Relaxed structures: Ag3AuCu2Sn2

In Ag3AuCu2Sn2, every Au atom was replaced by Ni, Pd or In. Each began in the structure of Ag3AuCu2Sn2, and the atoms and the lattice relaxed within its symmetry.

Ag3AuCu2Sn2 (Amm2), relaxed in PBEsol (our DFT code):
{"group": "Amm2", "cell": {"a": 4.609, "b": 5.997, "c": 9.802}, "sites": [["Ag", "2a", 0, 0, 0.1648], ["Ag", "4d", 0, 0.2431, 0.9218], ["Au", "2b", 0.5, 0, 0.8284], ["Cu", "4e", 0.5, 0.2199, 0.0821], ["Sn", "2a", 0, 0, 0.6605], ["Sn", "2b", 0.5, 0, 0.3386]]}

Ag3AuCu2Sn2 (Amm2), relaxed in LDA (VASP):
{"group": "Amm2", "cell": {"a": 4.557, "b": 5.952, "c": 9.692}, "sites": [["Ag", "2a", 0, 0, 0.1648], ["Ag", "4d", 0, 0.243, 0.922], ["Au", "2b", 0.5, 0, 0.8282], ["Cu", "4e", 0.5, 0.2182, 0.082], ["Sn", "2a", 0, 0, 0.6602], ["Sn", "2b", 0.5, 0, 0.3388]]}

Ag3AuCu2Sn2 (Amm2), relaxed in r2SCAN (our DFT code):
{"group": "Amm2", "cell": {"a": 4.64, "b": 6.073, "c": 9.9}, "sites": [["Ag", "2a", 0, 0, 0.1652], ["Ag", "4d", 0, 0.2429, 0.9229], ["Au", "2b", 0.5, 0, 0.827], ["Cu", "4e", 0.5, 0.2163, 0.0813], ["Sn", "2a", 0, 0, 0.6612], ["Sn", "2b", 0.5, 0, 0.3382]]}

Ag3AuCu2Sn2 (Amm2), relaxed in HSE06 (our DFT code) (doubtful: differences from other cells or methods may come from unequal k-meshes, smearings or other settings):
{"group": "Amm2", "cell": {"a": 4.723, "b": 5.956, "c": 10.037}, "sites": [["Ag", "2a", 0, 0, 0.1644], ["Ag", "4d", 0, 0.2462, 0.9224], ["Au", "2b", 0.5, 0, 0.8293], ["Cu", "4e", 0.5, 0.2282, 0.0816], ["Sn", "2a", 0, 0, 0.6642], ["Sn", "2b", 0.5, 0, 0.334]]}

Ag3AuCu2Sn2 (Amm2), relaxed in HISS (our DFT code) (doubtful: differences from other cells or methods may come from unequal k-meshes, smearings or other settings):
{"group": "Amm2", "cell": {"a": 4.719, "b": 5.917, "c": 10.037}, "sites": [["Ag", "2a", 0, 0, 0.1643], ["Ag", "4d", 0, 0.247, 0.9222], ["Au", "2b", 0.5, 0, 0.8296], ["Cu", "4e", 0.5, 0.2322, 0.082], ["Sn", "2a", 0, 0, 0.6646], ["Sn", "2b", 0.5, 0, 0.3331]]}

Ag3NiCu2Sn2 (Amm2), relaxed in PBEsol (our DFT code):
{"group": "Amm2", "cell": {"a": 4.493, "b": 5.648, "c": 9.976}, "sites": [["Ag", "2a", 0, 0, 0.163], ["Ag", "4d", 0, 0.2421, 0.9232], ["Cu", "4e", 0.5, 0.2415, 0.0818], ["Ni", "2b", 0.5, 0, 0.8202], ["Sn", "2a", 0, 0, 0.6726], ["Sn", "2b", 0.5, 0, 0.3343]]}

Ag3NiCu2Sn2 (Amm2), relaxed in r2SCAN (our DFT code):
{"group": "Amm2", "cell": {"a": 4.523, "b": 5.69, "c": 10.084}, "sites": [["Ag", "2a", 0, 0, 0.1626], ["Ag", "4d", 0, 0.2417, 0.9237], ["Cu", "4e", 0.5, 0.243, 0.083], ["Ni", "2b", 0.5, 0, 0.8171], ["Sn", "2a", 0, 0, 0.673], ["Sn", "2b", 0.5, 0, 0.334]]}

Ag3NiCu2Sn2 (Amm2), relaxed in HSE06 (our DFT code) (doubtful: differences from other cells or methods may come from unequal k-meshes, smearings or other settings):
{"group": "Amm2", "cell": {"a": 4.505, "b": 5.75, "c": 10.178}, "sites": [["Ag", "2a", 0, 0, 0.1631], ["Ag", "4d", 0, 0.2421, 0.9238], ["Cu", "4e", 0.5, 0.2476, 0.084], ["Ni", "2b", 0.5, 0, 0.8131], ["Sn", "2a", 0, 0, 0.6747], ["Sn", "2b", 0.5, 0, 0.3335]]}

Ag3NiCu2Sn2 (Amm2), relaxed in HISS (our DFT code) (doubtful: differences from other cells or methods may come from unequal k-meshes, smearings or other settings):
{"group": "Amm2", "cell": {"a": 4.497, "b": 5.729, "c": 10.159}, "sites": [["Ag", "2a", 0, 0, 0.1635], ["Ag", "4d", 0, 0.2426, 0.9238], ["Cu", "4e", 0.5, 0.2492, 0.0842], ["Ni", "2b", 0.5, 0, 0.8121], ["Sn", "2a", 0, 0, 0.6753], ["Sn", "2b", 0.5, 0, 0.333]]}

Ag3NiCu2Sn2 (Amm2), relaxed in LDA (SIESTA):
{"group": "Amm2", "cell": {"a": 4.429, "b": 5.604, "c": 9.88}, "sites": [["Ag", "2a", 0, 0, 0.1627], ["Ag", "4d", 0, 0.2413, 0.9234], ["Cu", "4e", 0.5, 0.2344, 0.0794], ["Ni", "2b", 0.5, 0, 0.8249], ["Sn", "2a", 0, 0, 0.6724], ["Sn", "2b", 0.5, 0, 0.3345]]}

Ag3PdCu2Sn2 (Amm2), relaxed in LDA (VASP):
{"group": "Amm2", "cell": {"a": 4.547, "b": 5.683, "c": 9.822}, "sites": [["Ag", "2a", 0, 0, 0.1638], ["Ag", "4d", 0, 0.2452, 0.9239], ["Cu", "4e", 0.5, 0.2304, 0.0805], ["Pd", "2b", 0.5, 0, 0.8238], ["Sn", "2a", 0, 0, 0.668], ["Sn", "2b", 0.5, 0, 0.3355]]}

Ag3PdCu2Sn2 (Amm2), relaxed in r2SCAN (our DFT code):
{"group": "Amm2", "cell": {"a": 4.627, "b": 5.79, "c": 10.027}, "sites": [["Ag", "2a", 0, 0, 0.1635], ["Ag", "4d", 0, 0.2448, 0.9241], ["Cu", "4e", 0.5, 0.2311, 0.0811], ["Pd", "2b", 0.5, 0, 0.8226], ["Sn", "2a", 0, 0, 0.6683], ["Sn", "2b", 0.5, 0, 0.3352]]}

Ag3PdCu2Sn2 (Amm2), relaxed in TM (VASP):
{"group": "Amm2", "cell": {"a": 4.6, "b": 5.72, "c": 9.924}, "sites": [["Ag", "2a", 0, 0, 0.164], ["Ag", "4d", 0, 0.2455, 0.923], ["Cu", "4e", 0.5, 0.2353, 0.0815], ["Pd", "2b", 0.5, 0, 0.8246], ["Sn", "2a", 0, 0, 0.6673], ["Sn", "2b", 0.5, 0, 0.335]]}

Ag3PdCu2Sn2 (Amm2), relaxed in HSE06 (our DFT code) (doubtful: differences from other cells or methods may come from unequal k-meshes, smearings or other settings):
{"group": "Amm2", "cell": {"a": 4.602, "b": 5.833, "c": 10.146}, "sites": [["Ag", "2a", 0, 0, 0.1636], ["Ag", "4d", 0, 0.2457, 0.9242], ["Cu", "4e", 0.5, 0.2381, 0.0817], ["Pd", "2b", 0.5, 0, 0.821], ["Sn", "2a", 0, 0, 0.6698], ["Sn", "2b", 0.5, 0, 0.3338]]}

Ag3PdCu2Sn2 (Amm2), relaxed in HISS (our DFT code) (doubtful: differences from other cells or methods may come from unequal k-meshes, smearings or other settings):
{"group": "Amm2", "cell": {"a": 4.595, "b": 5.814, "c": 10.135}, "sites": [["Ag", "2a", 0, 0, 0.1639], ["Ag", "4d", 0, 0.2461, 0.9241], ["Cu", "4e", 0.5, 0.2402, 0.0818], ["Pd", "2b", 0.5, 0, 0.8209], ["Sn", "2a", 0, 0, 0.6701], ["Sn", "2b", 0.5, 0, 0.3334]]}

Ag3InCu2Sn2 (Amm2), unstable to distortion according to a learned potential, relaxed in r2SCAN (our DFT code):
{"group": "Amm2", "cell": {"a": 4.635, "b": 6.389, "c": 10.034}, "sites": [["Ag", "2a", 0, 0, 0.1686], ["Ag", "4d", 0, 0.2325, 0.9232], ["Cu", "4e", 0.5, 0.2051, 0.0812], ["In", "2b", 0.5, 0, 0.8353], ["Sn", "2a", 0, 0, 0.6457], ["Sn", "2b", 0.5, 0, 0.3415]]}

Ag3InCu2Sn2 (Amm2), unstable to distortion according to a learned potential, relaxed in HSE06 (our DFT code) (doubtful: it relaxed to a cell whose proportions differ from the given one's by over 8%):
{"group": "Amm2", "cell": {"a": 4.588, "b": 6.231, "c": 10.54}, "sites": [["Ag", "2a", 0, 0, 0.1445], ["Ag", "4d", 0, 0.2364, 0.4187], ["Cu", "4e", 0.5, 0.2176, 0.5842], ["In", "2b", 0.5, 0, 0.8758], ["Sn", "2a", 0, 0, 0.6606], ["Sn", "2b", 0.5, 0, 0.3133]]}

Ag3InCu2Sn2 (Amm2), unstable to distortion according to a learned potential, relaxed in HISS (our DFT code) (doubtful: it relaxed to a cell whose proportions differ from the given one's by over 8%):
{"group": "Amm2", "cell": {"a": 4.618, "b": 6.172, "c": 10.442}, "sites": [["Ag", "2a", 0, 0, 0.151], ["Ag", "4d", 0, 0.2426, 0.4196], ["Cu", "4e", 0.5, 0.2264, 0.5839], ["In", "2b", 0.5, 0, 0.8648], ["Sn", "2a", 0, 0, 0.6582], ["Sn", "2b", 0.5, 0, 0.3191]]}

Ag3InCu2Sn2 (Amm2), unstable to distortion according to a learned potential, relaxed in LDA (SIESTA):
{"group": "Amm2", "cell": {"a": 4.534, "b": 6.288, "c": 9.776}, "sites": [["Ag", "2a", 0, 0, 0.1694], ["Ag", "4d", 0, 0.2279, 0.9219], ["Cu", "4e", 0.5, 0.2051, 0.0819], ["In", "2b", 0.5, 0, 0.8339], ["Sn", "2a", 0, 0, 0.6423], ["Sn", "2b", 0.5, 0, 0.3467]]}

Ag3InCu2Sn2 (Amm2), held on the lattice of Ag3AuCu2Sn2, relaxed in PBEsol (our DFT code):
{"group": "Amm2", "cell": {"a": 4.61, "b": 5.996, "c": 9.803}, "sites": [["Ag", "2a", 0, 0, 0.151], ["Ag", "4d", 0, 0.2427, 0.4162], ["Cu", "4e", 0.5, 0.216, 0.5848], ["In", "2b", 0.5, 0, 0.8711], ["Sn", "2a", 0, 0, 0.6606], ["Sn", "2b", 0.5, 0, 0.3153]]}

Ag3InCu2Sn2 (Amm2), held on the lattice of Ag3AuCu2Sn2, relaxed in r2SCAN (our DFT code):
{"group": "Amm2", "cell": {"a": 4.64, "b": 6.073, "c": 9.899}, "sites": [["Ag", "2a", 0, 0, 0.1508], ["Ag", "4d", 0, 0.2425, 0.4167], ["Cu", "4e", 0.5, 0.2131, 0.584], ["In", "2b", 0.5, 0, 0.8719], ["Sn", "2a", 0, 0, 0.6608], ["Sn", "2b", 0.5, 0, 0.315]]}

Ag3InCu2Sn2 (Amm2), held on the lattice of Ag3AuCu2Sn2, relaxed in HSE06 (our DFT code) (doubtful: differences from other cells or methods may come from unequal k-meshes, smearings or other settings):
{"group": "Amm2", "cell": {"a": 4.722, "b": 5.961, "c": 10.032}, "sites": [["Ag", "2a", 0, 0, 0.1571], ["Ag", "4d", 0, 0.2484, 0.4178], ["Cu", "4e", 0.5, 0.2307, 0.5848], ["In", "2b", 0.5, 0, 0.8575], ["Sn", "2a", 0, 0, 0.6581], ["Sn", "2b", 0.5, 0, 0.322]]}

Ag3InCu2Sn2 (Amm2), held on the lattice of Ag3AuCu2Sn2, relaxed in HISS (our DFT code) (doubtful: differences from other cells or methods may come from unequal k-meshes, smearings or other settings):
{"group": "Amm2", "cell": {"a": 4.717, "b": 5.922, "c": 10.036}, "sites": [["Ag", "2a", 0, 0, 0.1585], ["Ag", "4d", 0, 0.2492, 0.4184], ["Cu", "4e", 0.5, 0.2359, 0.5847], ["In", "2b", 0.5, 0, 0.8536], ["Sn", "2a", 0, 0, 0.6581], ["Sn", "2b", 0.5, 0, 0.3237]]}

Ag3InCu2Sn2 (Amm2), held on the lattice of Ag3AuCu2Sn2, relaxed in LDA (SIESTA):
{"group": "Amm2", "cell": {"a": 4.556, "b": 5.899, "c": 9.749}, "sites": [["Ag", "2a", 0, 0, 0.1505], ["Ag", "4d", 0, 0.2428, 0.4173], ["Cu", "4e", 0.5, 0.2198, 0.5841], ["In", "2b", 0.5, 0, 0.8701], ["Sn", "2a", 0, 0, 0.6611], ["Sn", "2b", 0.5, 0, 0.3155]]}
